Relaxed structures: TiZrCN

Films of TiZrCN with (110) faces were cut to different thicknesses. Each has the bulk's composition, and bare surfaces. Indices refer to the conventional cell of the ordered crystal (P4/mmm). The in-plane lattice was held at the bulk's, and all atoms relaxed.

TiZrCN (P4/mmm), relaxed in PBEsol (VASP):
{"group": "P4/mmm", "cell": {"a": 3.178, "c": 4.405}, "sites": [["C", "1b", 0, 0, 0.5], ["N", "1c", 0.5, 0.5, 0], ["Ti", "1a", 0, 0, 0], ["Zr", "1d", 0.5, 0.5, 0.5]]}

The (110) surface of TiZrCN (P4/mmm), 4.5 Å film, relaxed in r2SCAN (VASP):
8
Lattice="4.4351 0 0 0 4.5336 0 0 0 15.2472" pbc="T T F"
N 0 0 6.539
Zr 2.218 0 6.5
C 2.218 2.267 6.505
Ti 0 2.267 6.678
Ti 0 0 8.569
C 2.218 0 8.742
N 0 2.267 8.708
Zr 2.218 2.267 8.748

The (110) surface of TiZrCN (P4/mmm), 4.5 Å film, relaxed in PBEsol (VASP):
8
Lattice="4.4054 0 0 0 4.4943 0 0 0 15.2472" pbc="T T F"
N 0 0 6.538
Zr 2.203 0 6.506
C 2.203 2.247 6.511
Ti 0 2.247 6.687
Ti 0 0 8.56
C 2.203 0 8.736
N 0 2.247 8.71
Zr 2.203 2.247 8.741

The (110) surface of TiZrCN (P4/mmm), 6.7 Å film, relaxed in r2SCAN (VASP):
12
Lattice="4.4351 0 0 0 4.5336 0 0 0 17.4945" pbc="T T F"
C 2.218 2.267 6.432
Zr 2.218 0 6.507
N 0 0 6.6
Ti 0 2.267 6.714
Ti 0 0 8.747
C 2.218 0 8.747
N 0 2.267 8.747
Zr 2.218 2.267 8.747
Ti 0 2.267 10.78
N 0 0 10.895
Zr 2.218 0 10.987
C 2.218 2.267 11.063

The (110) surface of TiZrCN (P4/mmm), 6.7 Å film, relaxed in PBEsol (VASP):
12
Lattice="4.4054 0 0 0 4.4943 0 0 0 17.4945" pbc="T T F"
Zr 2.203 0 6.527
C 2.203 2.247 6.45
N 0 0 6.6
Ti 0 2.247 6.73
Ti 0 0 8.747
C 2.203 0 8.747
N 0 2.247 8.747
Zr 2.203 2.247 8.747
Ti 0 2.247 10.765
N 0 0 10.894
Zr 2.203 0 10.967
C 2.203 2.247 11.044

The (110) surface of TiZrCN (P4/mmm), 9.0 Å film, relaxed in r2SCAN (VASP):
16
Lattice="4.4351 0 0 0 4.5336 0 0 0 19.7417" pbc="T T F"
C 2.218 2.267 6.438
Zr 2.218 0 6.506
N 0 0 6.599
Ti 0 2.267 6.708
C 2.218 0 8.687
N 0 2.267 8.714
Ti 0 0 8.775
Zr 2.218 2.267 8.769
N 0 0 11.028
Zr 2.218 0 10.973
Ti 0 2.267 10.966
C 2.218 2.267 11.055
Ti 0 0 13.033
N 0 2.267 13.143
Zr 2.218 2.267 13.236
C 2.218 0 13.304

The (110) surface of TiZrCN (P4/mmm), 9.0 Å film, relaxed in PBEsol (VASP):
16
Lattice="4.4054 0 0 0 4.4943 0 0 0 19.7417" pbc="T T F"
Zr 2.203 0 6.531
C 2.203 2.247 6.467
N 0 0 6.613
Ti 0 2.247 6.737
C 2.203 0 8.696
N 0 2.247 8.733
Ti 0 0 8.79
Zr 2.203 2.247 8.778
N 0 0 11.009
Zr 2.203 0 10.964
Ti 0 2.247 10.952
C 2.203 2.247 11.045
Ti 0 0 13.005
N 0 2.247 13.129
Zr 2.203 2.247 13.211
C 2.203 0 13.274

The (110) surface of TiZrCN (P4/mmm), 11.2 Å film, relaxed in r2SCAN (VASP):
20
Lattice="4.4351 0 0 0 4.5336 0 0 0 21.989" pbc="T T F"
C 2.218 2.267 6.412
Zr 2.218 0 6.497
N 0 0 6.612
Ti 0 2.267 6.698
Ti 0 0 8.749
C 2.218 0 8.678
N 0 2.267 8.732
Zr 2.218 2.267 8.767
N 0 0 10.994
Zr 2.218 0 10.994
Ti 0 2.267 10.994
C 2.218 2.267 10.994
Ti 0 0 13.24
Zr 2.218 2.267 13.222
C 2.218 0 13.311
N 0 2.267 13.257
Ti 0 2.267 15.291
N 0 0 15.377
Zr 2.218 0 15.492
C 2.218 2.267 15.577

The (110) surface of TiZrCN (P4/mmm), 11.2 Å film, relaxed in PBEsol (VASP):
20
Lattice="4.4054 0 0 0 4.4943 0 0 0 21.989" pbc="T T F"
Zr 2.203 0 6.531
C 2.203 2.247 6.452
N 0 0 6.631
Ti 0 2.247 6.735
C 2.203 0 8.697
Ti 0 0 8.775
N 0 2.247 8.758
Zr 2.203 2.247 8.781
N 0 0 10.994
Zr 2.203 0 10.994
Ti 0 2.247 10.994
C 2.203 2.247 10.994
Ti 0 0 13.214
N 0 2.247 13.231
Zr 2.203 2.247 13.208
C 2.203 0 13.292
Ti 0 2.247 15.254
N 0 0 15.358
Zr 2.203 0 15.458
C 2.203 2.247 15.537
